Relaxed structures: Au2ZnGa3

The Zn and Ga atoms of Au2ZnGa3 were arranged in different patterns on the sites that they share. All patterns used one cell of 12 atoms with 8 of these sites, and the atoms and the lattice relaxed.

Au2ZnGa3 (Pn-3m), relaxed in r2SCAN+SOC:
{"group": "Pn-3m", "origin": 2, "cell": {"a": 6.046}, "sites": [["Au", "4b", 0, 0, 0], ["Ga", "6d", 0.25, 0.25, 0.75], ["Zn", "2a", 0.25, 0.25, 0.25]]}

Au2ZnGa3 (P-4m2), relaxed in r2SCAN:
{"group": "P-4m2", "cell": {"a": 4.381, "c": 5.821}, "sites": [["Au", "2g", 0, 0.5, 0.2508], ["Ga", "1a", 0, 0, 0], ["Ga", "1b", 0.5, 0.5, 0], ["Ga", "1d", 0, 0, 0.5], ["Zn", "1c", 0.5, 0.5, 0.5]]}

Au2ZnGa3 (P-4m2), relaxed in PBEsol:
{"group": "P-4m2", "cell": {"a": 4.363, "c": 5.819}, "sites": [["Au", "2g", 0, 0.5, 0.2515], ["Ga", "1a", 0, 0, 0], ["Ga", "1b", 0.5, 0.5, 0], ["Ga", "1d", 0, 0, 0.5], ["Zn", "1c", 0.5, 0.5, 0.5]]}

Au2ZnGa3 (P42/mcm), relaxed in PBEsol:
{"group": "P4_2/mcm", "cell": {"a": 5.977, "c": 6.225}, "sites": [["Au", "4i", 0.2495, 0.2495, 0], ["Ga", "2d", 0.5, 0.5, 0.25], ["Ga", "4e", 0, 0.5, 0.25], ["Zn", "2b", 0, 0, 0.25]]}

Au2ZnGa3 (P42/mcm), relaxed in r2SCAN+SOC:
{"group": "P4_2/mcm", "cell": {"a": 6.023, "c": 6.11}, "sites": [["Au", "4i", 0.2513, 0.2513, 0], ["Ga", "2d", 0.5, 0.5, 0.25], ["Ga", "4e", 0, 0.5, 0.25], ["Zn", "2b", 0, 0, 0.25]]}
